Crystal record: Cu3Co3S4Se2 (P3m1)

The starting structure is that of CuS (P6_3/mmc), with 1/3 of the S replaced by Se and 1/2 of the Cu replaced by Co in one ordered arrangement.

How was it computed?
The DFT code relaxed the cell in rVV10, with the DFT code's soft PAW datasets, plane waves to 420 eV, Gaussian smearing of 0.1 eV.

Computing times, on virtual CPUs of a shared Intel Xeon (Granite Rapids) server
Method | k-points | One run
rVV10 | 10×10×2 | 96 s on 8 CPUs
One run is the wall time to compute the 12-atom cell from scratch, at fixed geometry with those k-points, plus any analysis of its bands, orbitals and charges, which differs between methods.

The density of states is a broadened average over interpolated bands, and can be 20% or more from the value at the Fermi level itself. The formation energy's elemental references include the S8 molecule. Bulk Cu3Co3S4Se2 was computed with parallel spins. At its relaxed geometry under PBE, one antiparallel start ends within 15 meV per magnetic atom, so the true order is left open. The geometry comes from the rVV10 functional, which tends to make lattice constants too large, by up to about 3%. The k-mesh alone can make changes of about 3% in the density of states, so its trend here is hardly resolved.

Where are the atoms?
data_Cu3Co3S4Se2
_symmetry_space_group_name_H-M 'P3m1'
_symmetry_Int_Tables_number 156
_cell_length_a 3.688
_cell_length_b 3.688
_cell_length_c 17.427
_cell_angle_alpha 90
_cell_angle_beta 90
_cell_angle_gamma 120
loop_
_atom_site_label
_atom_site_fract_x
_atom_site_fract_y
_atom_site_fract_z
S1 0 0 0.5555
S2 0 0 0.4314
S3 0 0 0.9185
S4 0.3333 0.6667 0.2569
Co1 0.3333 0.6667 0.1307
Co2 0.6667 0.3333 0.8833
Co3 0.6667 0.3333 0.2202
Cu1 0.6667 0.3333 0.5962
Cu2 0.3333 0.6667 0.3913
Cu3 0.3333 0.6667 0.7985
Se1 0 0 0.0816
Se2 0.6667 0.3333 0.7359

What does the calculation predict?
Property | rVV10
Formation energy (eV/atom) | −0.203
Density of states within 0.4 eV of E_F (states/eV per atom) | 0.72

r2SCAN in a DFT program has no result, as it didn't converge within the allowed steps. The hybrid HSE06 in a DFT program has no result, as its electronic state failed the program's own checks.